Relaxed structures: AgHF2

In AgHF2, a fraction x of the Ag atoms was replaced by Li. Every composition used one cell of 16 atoms with 4 of these sites, and the atoms and the lattice relaxed.

LiAgH2F4 (P2/m), relaxed in PBEsol (VASP):
{"group": "P2/m", "cell": {"a": 4.903, "b": 3.069, "c": 6.044, "beta": 112.76}, "sites": [["Ag", "1a", 0, 0, 0], ["F", "2m", 0.1883, 0, 0.4315], ["F", "2n", 0.4198, 0.5, 0.1535], ["H", "1c", 0, 0, 0.5], ["H", "1e", 0.5, 0.5, 0], ["Li", "1h", 0.5, 0.5, 0.5]]}
